Relaxed structures: HfZrNb2Si2

Films of HfZrNb2Si2 with (100) faces were cut to different thicknesses. Each has the bulk's composition, and bare surfaces. The in-plane lattice was held at the bulk's, and all atoms relaxed.

The (100) surface of HfZrNb2Si2 (I4mm), 3.8 Å film, relaxed in r2SCAN:
12
Lattice="3.8196 0 0 0 14.7203 0 0 0 14.8944" pbc="T T F"
Si 1.91 0.696 6.464
Nb 0 2.682 6.481
Nb 0 9.828 6.523
Si 1.91 4.557 6.63
Zr 1.91 12.624 6.649
Hf 1.91 7.396 6.736
Hf 0 0.036 8.158
Zr 0 5.264 8.246
Si 0 11.917 8.264
Nb 1.91 2.468 8.371
Si 0 8.057 8.43
Nb 1.91 10.042 8.413

The (100) surface of HfZrNb2Si2 (I4mm), 3.8 Å film, relaxed in PBEsol:
12
Lattice="3.7882 0 0 0 14.6197 0 0 0 14.8944" pbc="T T F"
Si 1.894 0.715 6.341
Nb 0 2.642 6.321
Si 1.894 4.497 6.477
Nb 0 9.79 6.614
Hf 1.894 7.394 6.837
Zr 1.894 12.488 6.761
Hf 0 0.085 8.057
Zr 0 5.178 8.134
Nb 1.894 2.48 8.281
Si 0 11.807 8.417
Si 0 8.025 8.553
Nb 1.894 9.952 8.574

The (100) surface of HfZrNb2Si2 (I4mm), 5.7 Å film, relaxed in r2SCAN:
18
Lattice="3.8196 0 0 0 14.7203 0 0 0 16.7888" pbc="T T F"
Nb 0 2.614 6.387
Si 1.91 0.677 6.504
Si 1.91 4.555 6.484
Nb 0 9.958 6.523
Hf 1.91 7.382 6.721
Zr 1.91 12.581 6.672
Nb 1.91 2.618 8.394
Zr 0 5.273 8.394
Si 0 8.041 8.394
Nb 1.91 9.976 8.394
Si 0 11.938 8.394
Hf 0 14.693 8.394
Hf 1.91 7.382 10.068
Zr 1.91 12.581 10.116
Si 1.91 0.677 10.285
Si 1.91 4.555 10.305
Nb 0 9.958 10.266
Nb 0 2.614 10.402

The (100) surface of HfZrNb2Si2 (I4mm), 5.7 Å film, relaxed in PBEsol:
18
Lattice="3.7882 0 0 0 14.6197 0 0 0 16.7888" pbc="T T F"
Nb 0 2.596 6.422
Si 1.894 0.663 6.514
Si 1.894 4.531 6.496
Nb 0 9.892 6.522
Hf 1.894 7.34 6.725
Zr 1.894 12.486 6.684
Nb 1.894 2.6 8.394
Zr 0 5.252 8.394
Si 0 7.995 8.394
Nb 1.894 9.908 8.394
Si 0 11.846 8.394
Hf 0 14.579 8.394
Hf 1.894 7.34 10.064
Zr 1.894 12.486 10.105
Si 1.894 0.663 10.275
Si 1.894 4.531 10.292
Nb 0 9.892 10.267
Nb 0 2.596 10.366

The (100) surface of HfZrNb2Si2 (I4mm), 7.6 Å film, relaxed in r2SCAN:
24
Lattice="3.8196 0 0 0 14.7203 0 0 0 18.6832" pbc="T T F"
Nb 0 2.613 6.302
Si 1.91 0.668 6.444
Si 1.91 4.567 6.414
Nb 0 9.944 6.571
Zr 1.91 12.574 6.64
Hf 1.91 7.387 6.722
Nb 1.91 2.626 8.274
Hf 0 14.707 8.337
Zr 0 5.257 8.353
Nb 1.91 9.975 8.425
Si 0 11.939 8.424
Si 0 8.033 8.48
Si 1.91 0.673 10.203
Nb 0 2.614 10.259
Si 1.91 4.579 10.259
Hf 1.91 7.346 10.346
Zr 1.91 12.617 10.33
Nb 0 9.986 10.409
Hf 0 0.027 11.961
Zr 0 5.214 12.043
Nb 1.91 2.584 12.112
Si 0 8.029 12.239
Si 0 11.927 12.269
Nb 1.91 9.973 12.381

The (100) surface of HfZrNb2Si2 (I4mm), 7.6 Å film, relaxed in PBEsol:
24
Lattice="3.7882 0 0 0 14.6197 0 0 0 18.6832" pbc="T T F"
Nb 0 2.597 6.31
Si 1.894 0.659 6.442
Si 1.894 4.539 6.416
Nb 0 9.88 6.613
Zr 1.894 12.476 6.687
Hf 1.894 7.347 6.754
Nb 1.894 2.608 8.269
Zr 0 5.225 8.34
Hf 0 14.6 8.326
Si 0 7.975 8.51
Nb 1.894 9.907 8.452
Si 0 11.858 8.462
Si 1.894 0.665 10.173
Nb 0 2.597 10.231
Si 1.894 4.548 10.222
Zr 1.894 12.535 10.343
Hf 1.894 7.291 10.358
Nb 0 9.918 10.414
Hf 0 0.037 11.929
Zr 0 5.167 11.997
Nb 1.894 2.57 12.07
Si 0 7.969 12.241
Si 0 11.849 12.267
Nb 1.894 9.907 12.373
